Crystal record: Au2ZnGeTe2Se2 (P1)

Au2ZnGeTe2Se2 was modelled from Cu2ZnGeTe4 (I-4) by replacing 50% of the Te by Se in an ordered pattern, then replacing Cu by Au.

The geometry is from r2SCAN (our DFT code, 500 eV cutoff). Single-point runs followed with the hybrid HSE06 (VASP). Values from PBEsol (our DFT code) follow a separate relaxation.

Computing times, on virtual CPUs of a shared AMD EPYC server
Method | k-points | One run
r2SCAN (our DFT code) | 5×5×6 | 4.2 min on 1 CPU
PBEsol (our DFT code) | 5×5×6 | 2.3 min on 1 CPU
mBJ (VASP) | 5×5×6 | not given
rMGGAC (VASP) | 5×5×6 | not given
B3LYP (VASP) | 3×3×3 | not given
HSE06 (VASP) | 3×3×3 | not given
One run is the wall time to compute the 8-atom cell from scratch, at fixed geometry with those k-points, plus any analysis of its bands, orbitals and charges, which differs between methods.

An atom moved by 1.3 Å as the cell relaxed, so its bonds may not be those that it was built with. The cell's proportions changed by 28% as it relaxed. Spin-orbit coupling is left out of the properties listed below, though the crystal holds Te.

The crystal is triclinic (P1). Its primitive cell in JSON:
{"lattice_angstrom": [[-3.0806, 3.1859, 5.0], [3.4565, -3.4226, 5.2962], [3.0542, 3.3976, -5.1155]], "species": ["Au", "Au", "Zn", "Ge", "Se", "Se", "Te", "Te"], "fractional": [[0.84, 0.9643, 0.8004], [0.2706, 0.956, 0.7335], [0.529, 0.4447, 0.9611], [0.8014, 0.2341, 0.5198], [0.9061, 0.3818, 0.9869], [0.1422, 0.1361, 0.4834], [0.5899, 0.5274, 0.4281], [0.4207, 0.8556, 0.0868]]}

At 0 K, r2SCAN finds no imaginary vibration at the zone centre.

Band gap (eV): r2SCAN gives 1.35, HSE06 gives 1.81, PBEsol gives 0.82
Formation energy (eV/atom): r2SCAN gives −0.221, PBEsol gives −0.125
Volume per atom (Å³): r2SCAN gives 27.54, PBEsol gives 25.78
Bulk modulus (GPa): PBEsol gives 25
Harmonic-mean hole mass (m_e): r2SCAN gives 0.53, PBEsol gives 0.43
Shear modulus (GPa): PBEsol gives 9

In r2SCAN the gap is indirect.